Monoclinic Li3Ti4Cr2O13 from first principles

The starting structure is that of Na3Ti6O13 (C2/m), with the Ti on one of its sites replaced by Cr, and Na replaced by Li.

VASP relaxed the atoms and the lattice in PBE+U, with PBE PAW potentials (Li_sv, O, Ti_pv, Cr_pv), a 520 eV cutoff, Gaussian smearing of 0.05 eV, U = 3.7 eV on Cr d and 6×6×3 k-points along the computed cell's own vectors. r2SCAN was run once at that geometry, with no U, from the same starting spins. Its potential for Cr has the 3p shell in the core. The spins are collinear and spin–orbit coupling is left out, so no moment has an orbital part. An atom's moment is the part within a sphere round it, so the atoms' moments needn't add up to the cell's. In a test, such moments on V to Ni lay typically 0.2 to 0.4 μB from measured ordered moments. In a test, a search of spin orders like the one below ended with antiparallel spins for three in four known antiferromagnets, and with parallel ones for seven in eight ferromagnets.

Computing times, on virtual CPUs of a shared Intel Xeon server
Method | k-points | Work | Runs | Total CPU time
PBE+U (VASP) | 6×6×3 | 1 cell of 22 atoms, relaxed | 5 | 4.4 h
r2SCAN (VASP) | 6×6×3 | 1 cell of 22 atoms, fixed geometry | 1 | 1.8 h
A total includes any relaxation, mostly from another method's geometry, and further runs for band edges, spin states, other properties or references, whose cells and meshes can differ.

A machine-learned potential finds that the relaxed structure, once disturbed, distorts and gains about 46 meV per atom or more. The atoms moved far, or the cell changed much in shape, as it relaxed. So its bonds may not be those of the starting structure. In a metal, r2SCAN tends to overstate moments. The PBE+U formation energy is against the pure elements, each relaxed by the same method but with no U on Cr. It includes the fitted corrections of Wang et al. (2021) that the Materials Project uses: −0.687 eV for each O and −1.999 eV for each Cr. In a test on known compounds, such values lay typically 0.05 eV per atom from measured enthalpies, and over 0.18 in one case of ten. It doesn't show whether the crystal is stable against other compounds.

The crystal is monoclinic, C2/m (No. 12), with a = 14.736 Å, b = 3.715 Å, c = 9.790 Å, β = 104.7°. These and the sites are of the conventional cell, and the computed one has 22 atoms.

Element | Site | Position | Spin moment in PBE+U (μB) | Spin moment in r2SCAN (μB)
Li | 4i | 0.5290, 0, 0.1942 | 0.00 | 0.00
Li | 2d | 0, 1/2, 1/2 | 0.00 | 0.00
O | 4i | 0.2436, 0, 0.2443 | −0.11 | −0.07
O | 4i | 0.0551, 0, 0.2851 | −0.01 | 0.00
O | 4i | 0.2976, 0, 0.5876 | −0.02 | −0.01
O | 4i | 0.1131, 0, 0.5785 | −0.03 | −0.01
O | 4i | 0.6433, 0, 0.1108 | −0.02 | −0.01
O | 4i | 0.8383, 0, 0.1082 | −0.05 | −0.02
O | 2a | 0, 0, 0 | 0.00 | 0.00
Ti | 4i | 0.1306, 0, 0.0540 | 0.04 | 0.05
Ti | 4i | 0.1591, 0, 0.4203 | 0.02 | 0.02
Cr | 4i | 0.2242, 0, 0.7430 | 2.64 | 2.49

Property | Method and value
Net spin moment of the 22-atom cell | PBE+U gives 5.00 μB, r2SCAN gives 5.00 μB
Formation energy | PBE+U gives −2.839 eV/atom
Volume | PBE+U gives 11.78 Å³ per atom

In PBE+U the state given has parallel spins, and no gap or one of under 0.1 eV. Its spins started with sizes of 0.6 μB on Ti and 4 μB on Cr. The crystal was first relaxed from a start with parallel spins, and one other pattern of signs was then tried at that geometry. The first state is the one given. The other had antiparallel spins that cancel, and lay 8 meV per atom of Cr above it. So small a difference leaves the true order open. The relaxation kept the symmetry of the atoms and their starting spins. Any distortions of under 0.02 Å were then averaged out.